Relaxed structures: Sc2Ni2Ge3

In Sc2Ni2Ge3, every Ni atom was replaced by Fe, Co, Pd or Pt. Each began in the structure of Sc2Ni2Ge3, and the atoms and the lattice relaxed within its symmetry.

Sc2Fe2Ge3 (Cmcm), spin-polarized, relaxed in PBEsol:
{"group": "Cmcm", "cell": {"a": 3.883, "b": 16.814, "c": 6.708}, "sites": [["Fe", "8f", 0, 0.2995, 0.0561], ["Ge", "4c", 0, 0.2236, 0.75], ["Ge", "8f", 0, 0.4319, 0.5597], ["Sc", "4c", 0, 0.054, 0.75], ["Sc", "4c", 0, 0.157, 0.25]]}

Sc2Co2Ge3 (Cmcm), relaxed in PBEsol:
{"group": "Cmcm", "cell": {"a": 3.835, "b": 16.818, "c": 6.618}, "sites": [["Co", "8f", 0, 0.303, 0.0536], ["Ge", "4c", 0, 0.2229, 0.75], ["Ge", "8f", 0, 0.4321, 0.5607], ["Sc", "4c", 0, 0.0556, 0.75], ["Sc", "4c", 0, 0.1608, 0.25]]}

Sc2Pd2Ge3 (Cmcm), relaxed in PBEsol:
{"group": "Cmcm", "cell": {"a": 3.985, "b": 17.524, "c": 6.899}, "sites": [["Ge", "4c", 0, 0.2239, 0.75], ["Ge", "8f", 0, 0.4369, 0.5672], ["Pd", "8f", 0, 0.3058, 0.0473], ["Sc", "4c", 0, 0.0524, 0.75], ["Sc", "4c", 0, 0.1536, 0.25]]}

Sc2Pt2Ge3 (Cmcm), relaxed in PBEsol:
{"group": "Cmcm", "cell": {"a": 4.003, "b": 17.518, "c": 6.928}, "sites": [["Ge", "4c", 0, 0.2233, 0.75], ["Ge", "8f", 0, 0.4378, 0.569], ["Pt", "8f", 0, 0.3069, 0.0448], ["Sc", "4c", 0, 0.0524, 0.75], ["Sc", "4c", 0, 0.1535, 0.25]]}

Sc2Pd2Ge3 (Cmcm), held on the lattice of Sc2Ni2Ge3, relaxed in r2SCAN:
{"group": "Cmcm", "cell": {"a": 3.934, "b": 17.029, "c": 6.564}, "sites": [["Ge", "4c", 0, 0.2207, 0.75], ["Ge", "8f", 0, 0.4377, 0.5671], ["Pd", "8f", 0, 0.3064, 0.0454], ["Sc", "4c", 0, 0.0512, 0.75], ["Sc", "4c", 0, 0.1529, 0.25]]}

Sc2Pd2Ge3 (Cmcm), held on the lattice of Sc2Ni2Ge3, relaxed in PBEsol:
{"group": "Cmcm", "cell": {"a": 3.902, "b": 16.946, "c": 6.533}, "sites": [["Ge", "4c", 0, 0.2203, 0.75], ["Ge", "8f", 0, 0.4375, 0.5667], ["Pd", "8f", 0, 0.3062, 0.0453], ["Sc", "4c", 0, 0.0509, 0.75], ["Sc", "4c", 0, 0.1527, 0.25]]}
